Cubic Fe6ZnHgC2 from first principles

This crystal was derived from Fe3ZnC (Pm-3m) by replacing 50% of the Zn by Hg in an ordered pattern.

Method
We optimised the atoms and lattice with plane-wave PBE in VASP, keeping the symmetry. For comparison we relaxed it with the machine-learned potential MACE-MPA-0.

Computing times, on virtual CPUs of a shared server
Method | k-points | One run
PBE (VASP) | 8×8×8 | 4.6 min on 2 CPUs
MACE-MPA-0 | n/a | under 1 s on 1 CPU
One run is the wall time to compute the 10-atom cell from scratch, at fixed geometry with those k-points, plus any analysis of its bands, orbitals and charges, which differs between methods.

The density of states is a broadened average over interpolated bands, and can be 20% or more from the value at the Fermi level itself. The formation energy's elemental references include diamond-cubic C. Bulk Fe6ZnHgC2 was computed with parallel spins. At its relaxed geometry under PBE, one antiparallel start ends about 80 meV per magnetic atom higher, and no other order was tried.

Structure
Cubic, Fm-3m (No. 225), with a = 7.664 Å
C 8c (1/4, 1/4, 1/4)
Fe 24d (0, 1/4, 1/4)
Hg 4a (0, 0, 0)
Zn 4b (0, 0, 1/2)

Properties
Formation energy (eV/atom): PBE gives 0.108, MACE-MPA-0 gives 0.117
Spin moment per atom (μB): PBE gives 0.84
Volume per atom (Å³): PBE gives 11.25, MACE-MPA-0 gives 11.30
Bulk modulus (GPa): MACE-MPA-0 gives 222
Density of states within 0.4 eV of E_F (states/eV per atom): PBE gives 0.93

It has no band gap in PBE, and the states at the Fermi level are mainly Fe d.

Stability
At 0 K, MACE-MPA-0 finds no imaginary vibration in a supercell of 80 atoms. In PBE it is unstable against its elements.